Relaxed structures: Si

In pure Si, every Si atom was replaced by Ge or Sn. Each began in the structure of Si, and the atoms and the lattice relaxed within its symmetry.

Ge (P21/m), relaxed in r2SCAN:
{"group": "P2_1/m", "cell": {"a": 6.409, "b": 4.021, "c": 9.487, "beta": 105.04}, "sites": [["Ge", "2e", 0.0422, 0.75, 0.3089], ["Ge", "2e", 0.088, 0.75, 0.0604], ["Ge", "2e", 0.1938, 0.75, 0.7034], ["Ge", "2e", 0.3861, 0.75, 0.5054], ["Ge", "2e", 0.3972, 0.75, 0.9652]]}

Ge (P21/m), relaxed in PBEsol:
{"group": "P2_1/m", "cell": {"a": 6.408, "b": 4.025, "c": 9.468, "beta": 105.05}, "sites": [["Ge", "2e", 0.0416, 0.75, 0.3106], ["Ge", "2e", 0.0869, 0.75, 0.0613], ["Ge", "2e", 0.1937, 0.75, 0.703], ["Ge", "2e", 0.387, 0.75, 0.5057], ["Ge", "2e", 0.397, 0.75, 0.9653]]}

Sn (P21/m), relaxed in r2SCAN:
{"group": "P2_1/m", "cell": {"a": 7.396, "b": 4.669, "c": 10.946, "beta": 104.98}, "sites": [["Sn", "2e", 0.0406, 0.75, 0.3117], ["Sn", "2e", 0.0856, 0.75, 0.0618], ["Sn", "2e", 0.1933, 0.75, 0.702], ["Sn", "2e", 0.3876, 0.75, 0.5053], ["Sn", "2e", 0.3973, 0.75, 0.9638]]}

Sn (P21/m), relaxed in PBEsol:
{"group": "P2_1/m", "cell": {"a": 7.362, "b": 4.658, "c": 10.868, "beta": 105.06}, "sites": [["Sn", "2e", 0.0399, 0.75, 0.3143], ["Sn", "2e", 0.0837, 0.75, 0.0631], ["Sn", "2e", 0.1931, 0.75, 0.7021], ["Sn", "2e", 0.3889, 0.75, 0.5063], ["Sn", "2e", 0.3965, 0.75, 0.9648]]}
